Relaxed structures: ZrNi2Al5

In ZrNi2Al5, every Zr atom was replaced by Ti or Hf. Each began in the structure of ZrNi2Al5, and the atoms and the lattice relaxed within its symmetry.

ZrNi2Al5 (I4/mmm), relaxed in SG4 (VASP):
{"group": "I4/mmm", "cell": {"a": 3.99, "c": 14.467}, "sites": [["Al", "2b", 0, 0, 0.5], ["Al", "8g", 0, 0.5, 0.1479], ["Ni", "4e", 0, 0, 0.2399], ["Zr", "2a", 0, 0, 0]]}

ZrNi2Al5 (I4/mmm), relaxed in BLYP (SIESTA):
{"group": "I4/mmm", "cell": {"a": 4.086, "c": 14.809}, "sites": [["Al", "2b", 0, 0, 0.5], ["Al", "8g", 0, 0.5, 0.1492], ["Ni", "4e", 0, 0, 0.2376], ["Zr", "2a", 0, 0, 0]]}

TiNi2Al5 (I4/mmm), relaxed in SG4 (VASP):
{"group": "I4/mmm", "cell": {"a": 3.912, "c": 14.266}, "sites": [["Al", "2b", 0, 0, 0.5], ["Al", "8g", 0, 0.5, 0.1434], ["Ni", "4e", 0, 0, 0.242], ["Ti", "2a", 0, 0, 0]]}

TiNi2Al5 (I4/mmm), relaxed in BLYP (SIESTA):
{"group": "I4/mmm", "cell": {"a": 4.004, "c": 14.539}, "sites": [["Al", "2b", 0, 0, 0.5], ["Al", "8g", 0, 0.5, 0.144], ["Ni", "4e", 0, 0, 0.2394], ["Ti", "2a", 0, 0, 0]]}

HfNi2Al5 (I4/mmm), relaxed in r2SCAN (VASP):
{"group": "I4/mmm", "cell": {"a": 3.979, "c": 14.407}, "sites": [["Al", "2b", 0, 0, 0.5], ["Al", "8g", 0, 0.5, 0.1475], ["Hf", "2a", 0, 0, 0], ["Ni", "4e", 0, 0, 0.2403]]}

HfNi2Al5 (I4/mmm), relaxed in PBEsol (VASP):
{"group": "I4/mmm", "cell": {"a": 3.976, "c": 14.407}, "sites": [["Al", "2b", 0, 0, 0.5], ["Al", "8g", 0, 0.5, 0.1473], ["Hf", "2a", 0, 0, 0], ["Ni", "4e", 0, 0, 0.2405]]}

HfNi2Al5 (I4/mmm), relaxed in SG4 (VASP):
{"group": "I4/mmm", "cell": {"a": 3.978, "c": 14.422}, "sites": [["Al", "2b", 0, 0, 0.5], ["Al", "8g", 0, 0.5, 0.1473], ["Hf", "2a", 0, 0, 0], ["Ni", "4e", 0, 0, 0.2406]]}

HfNi2Al5 (I4/mmm), relaxed in HSE06 (VASP):
{"group": "I4/mmm", "cell": {"a": 3.985, "c": 14.41}, "sites": [["Al", "2b", 0, 0, 0.5], ["Al", "8g", 0, 0.5, 0.1475], ["Hf", "2a", 0, 0, 0], ["Ni", "4e", 0, 0, 0.2386]]}

HfNi2Al5 (I4/mmm), relaxed in BLYP (SIESTA):
{"group": "I4/mmm", "cell": {"a": 4.065, "c": 14.757}, "sites": [["Al", "2b", 0, 0, 0.5], ["Al", "8g", 0, 0.5, 0.1482], ["Hf", "2a", 0, 0, 0], ["Ni", "4e", 0, 0, 0.2389]]}
